Computed properties of Ru3Ni2 (R-3m)

This crystal was built from Co3Ni2 (R-3m) by replacing Co by Ru.

Method
Our DFT code relaxed the cell in r2SCAN, with our DFT code's soft PAW datasets, plane waves to 500 eV, Gaussian smearing of 0.1 eV. A copy was also relaxed with PBEsol (our DFT code) and the machine-learned potential MACE-MPA-0.

Computing times, on virtual CPUs of a shared AMD EPYC server
Method | k-points | One run
r2SCAN (our DFT code) | 16×16×16 | 2.3 min on 2 CPUs
PBEsol (our DFT code) | 16×16×16 | 3 min on 1 CPU
SCAN+rVV10 (VASP) | 16×16×16 | not given
MACE-MPA-0 | n/a | under 1 s on 1 CPU
PBEsol+DMFT (w2dynamics) | 14×14×14 | not given
One run is the wall time to compute the 5-atom cell from scratch, at fixed geometry with those k-points, plus any analysis of its bands, orbitals and charges, which differs between methods. DMFT's k-points and times are for primitive cells, which can have fewer atoms, and one run covers its bands and all the iterations of its loop.

r2SCAN tends to overstate a metal's moments. Bulk Ru3Ni2 was computed with parallel spins. At its relaxed geometry under PBEsol, one antiparallel start ends within 15 meV per magnetic atom, so the true order is left open. That test may not hold for r2SCAN, which finds much larger moments.

Structure
data_Ru3Ni2
_symmetry_space_group_name_H-M 'R-3m'
_symmetry_Int_Tables_number 166
_cell_length_a 2.633
_cell_length_b 2.633
_cell_length_c 31.426
_cell_angle_alpha 90
_cell_angle_beta 90
_cell_angle_gamma 120
loop_
_atom_site_label
_atom_site_fract_x
_atom_site_fract_y
_atom_site_fract_z
Ru1 0 0 0
Ru2 0 0 0.4023
Ni1 0 0 0.1976

Properties
Formation energy (eV/atom): r2SCAN gives 0.159, PBEsol gives 0.145, MACE-MPA-0 gives 0.146
Spin moment per atom (μB): r2SCAN gives 0.29, PBEsol gives 0.15
Volume per atom (Å³): r2SCAN gives 12.58, PBEsol gives 12.38, MACE-MPA-0 gives 12.96
Bulk modulus (GPa): MACE-MPA-0 gives 250

It has no band gap in r2SCAN, and the states at the Fermi level are mainly Ru d and Ni d. The hybrid HSE06 in our DFT code has no result, as its electronic state failed the program's own checks. Dynamical mean-field theory (PBEsol+DMFT in w2dynamics; U = 8.5 eV and J = 0.93 eV on Ni d; U = 4.7 eV and J = 0.62 eV on Ru d) describes the paramagnet at 600 K. Such results depend on U and J. The paramagnet is a Fermi liquid. It has a mass enhancement of 1.6 and no large unscreened d moment.

Stability
At 0 K, MACE-MPA-0 finds no imaginary vibration in a supercell of 80 atoms. In r2SCAN it is unstable against its elements.